Relaxed structures: CeS

Films of CeS with (110) faces were cut to different thicknesses. Each has the bulk's composition, and bare surfaces. The in-plane lattice was held at the bulk's, and all atoms relaxed.

CeS (Fm-3m), relaxed in PBEsol (VASP):
{"group": "Fm-3m", "cell": {"a": 5.598}, "sites": [["Ce", "4a", 0, 0, 0], ["S", "4b", 0, 0, 0.5]]}

The (110) surface of CeS (Fm-3m), 5.9 Å film, relaxed in PBEsol (VASP):
6
Lattice="3.9581 0 0 0 5.5976 0 0 0 16.9581" pbc="T T F"
S 1.979 0 6.449
Ce 1.979 2.799 6.679
Ce 0 0 8.479
S 0 2.799 8.479
Ce 1.979 2.799 10.279
S 1.979 0 10.509

The (110) surface of CeS (Fm-3m), 7.9 Å film, relaxed in PBEsol (VASP):
8
Lattice="3.9581 0 0 0 5.5976 0 0 0 18.9372" pbc="T T F"
S 1.979 0 6.435
Ce 1.979 2.799 6.672
Ce 0 0 8.452
S 0 2.799 8.503
S 1.979 0 10.435
Ce 1.979 2.799 10.485
Ce 0 0 12.266
S 0 2.799 12.502

The (110) surface of CeS (Fm-3m), 9.9 Å film, relaxed in PBEsol (VASP):
10
Lattice="3.9581 0 0 0 5.5976 0 0 0 20.9162" pbc="T T F"
S 1.979 0 6.428
Ce 1.979 2.799 6.657
Ce 0 0 8.442
S 0 2.799 8.493
S 1.979 0 10.458
Ce 1.979 2.799 10.458
S 0 2.799 12.424
Ce 0 0 12.474
Ce 1.979 2.799 14.259
S 1.979 0 14.488

The (110) surface of CeS (Fm-3m), 11.9 Å film, relaxed in PBEsol (VASP):
12
Lattice="3.9581 0 0 0 5.5976 0 0 0 22.8953" pbc="T T F"
S 1.979 0 6.427
Ce 1.979 2.799 6.666
Ce 0 0 8.441
S 0 2.799 8.492
Ce 1.979 2.799 10.444
S 1.979 0 10.456
S 0 2.799 12.439
Ce 0 0 12.451
S 1.979 0 14.403
Ce 1.979 2.799 14.455
Ce 0 0 16.229
S 0 2.799 16.468
